PtNi3Si2 (P-3m1)

The starting structure is that of Ni2Si (P6_3/mmc), with 1/4 of the Ni replaced by Pt in one ordered arrangement.

How was it computed?
VASP relaxed the cell in PBE, with PBE PAW potentials (Si, Ni, Pt), a 450 eV cutoff, Gaussian smearing of 0.1 eV. A copy was also relaxed with the machine-learned potential SevenNet-0.

Computing times, on virtual CPUs of a shared server
Method | k-points | One run
PBE (VASP) | 11×11×7 | 1.8 min on 1 CPU
r2SCAN (VASP) | 11×11×7 | 4.8 min on 4 CPUs
SevenNet-0 | n/a | under 1 s on 1 CPU
One run is the wall time to compute the 6-atom cell from scratch, at fixed geometry with those k-points, plus any analysis of its bands, orbitals and charges, which differs between methods.

A machine-learned potential finds that this structure, once disturbed, distorts and gains at least 58 meV per atom. The density of states is a broadened average over interpolated bands, and can be 20% or more from the value at the Fermi level itself. The properties listed below are for a state with no moment on Ni.

Where are the atoms?
The crystal is trigonal (P-3m1). Its primitive cell in JSON:
{"lattice_angstrom": [[3.9606, 0.0, 0.0], [-1.9803, 3.43, 0.0], [0.0, 0.0, 5.2646]], "species": ["Si", "Si", "Ni", "Ni", "Ni", "Pt"], "fractional": [[0.6667, 0.3333, 0.2316], [0.3333, 0.6667, 0.7684], [0.3333, 0.6667, 0.2284], [0.6667, 0.3333, 0.7716], [0.0, 0.0, 0.0], [0.0, 0.0, 0.5]]}

What does the calculation predict?
Method | Formation energy (eV/atom) | Volume per atom (Å³) | Bulk modulus (GPa) | Density of states at E_F (states/eV per atom)
PBE | −0.508 | 11.92 | n/a | 0.56
SevenNet-0 | −0.564 | 11.94 | 231 | n/a

It has no band gap in PBE, and the states at the Fermi level are mainly Ni d.

What is known of its stability?
At 0 K, SevenNet-0 finds it unstable, with imaginary vibration in a supercell of 48 atoms (down to 60i cm⁻¹).